Crystal record: CdSn3Se4 (R-3m)

The starting structure is that of Pb3CdSe4 (R-3m), with Pb replaced by Sn.

Method
Structure relaxed by PBEsol in a DFT program. Relaxed separately: the machine-learned potential PET-OMAD-S.

Computing times, on virtual CPUs of a shared Intel Xeon server
Method | k-points | One run
PBEsol | 7×7×7 | 92 s on 1 CPU
r2SCAN | 7×7×7 | 90 s on 1 CPU
HSE06 | 4×4×4 | 2.7 min on 4 CPUs
PET-OMAD-S | n/a | under 1 s on 1 CPU
One run is the wall time to compute the 8-atom cell from scratch, at fixed geometry with those k-points, plus any analysis of its bands, orbitals and charges, which differs between methods.

Properties
Property | Method and value
Formation energy (eV/atom) | PBEsol gives −0.450, PET-OMAD-S gives −0.450
Volume per atom (Å³) | PBEsol gives 25.35, PET-OMAD-S gives 25.31
Bulk modulus (GPa) | PET-OMAD-S gives 56

It has no band gap in PBEsol.

Stability
At 0 K, PET-OMAD-S finds no imaginary vibration in a supercell of 32 atoms.

Structure
The crystal is trigonal (R-3m). Its primitive cell in extended XYZ format, in Å:
8
Lattice="2.0856 3.6123 0 -2.0856 3.6123 0 0 -2.4082 13.4573" pbc="T T T"
Se 0 4.816 8.462
Se 0 2.408 11.941
Se 0 2.408 1.517
Se 0 0 4.995
Cd 0 0 0
Sn 0 4.816 3.272
Sn 0 2.408 6.729
Sn 0 0 10.186

Cd has 6 Se at 2.85 Å; Sn has 6 Se at 2.96 to 2.98 Å.